Relaxed structures: CoPdSi2

In CoPdSi2, every Pd atom was replaced by Ni, Ru, Ir or Pt. Each began in the structure of CoPdSi2, and the atoms and the lattice relaxed within its symmetry.

CoPdSi2 (P4/mmm), unstable to distortion according to a learned potential, relaxed in PBEsol (GPAW):
{"group": "P4/mmm", "cell": {"a": 2.812, "c": 6.151}, "sites": [["Co", "1b", 0, 0, 0.5], ["Pd", "1a", 0, 0, 0], ["Si", "2h", 0.5, 0.5, 0.2805]]}

CoNiSi2 (P4/mmm), relaxed in PBEsol (GPAW):
{"group": "P4/mmm", "cell": {"a": 2.778, "c": 5.561}, "sites": [["Co", "1b", 0, 0, 0.5], ["Ni", "1a", 0, 0, 0], ["Si", "2h", 0.5, 0.5, 0.2546]]}

CoNiSi2 (P4/mmm), held on the lattice of CoPdSi2, spin-polarized, relaxed in PBEsol (GPAW):
{"group": "P4/mmm", "cell": {"a": 2.812, "c": 6.152}, "sites": [["Co", "1b", 0, 0, 0.5], ["Ni", "1a", 0, 0, 0], ["Si", "2h", 0.5, 0.5, 0.2576]]}
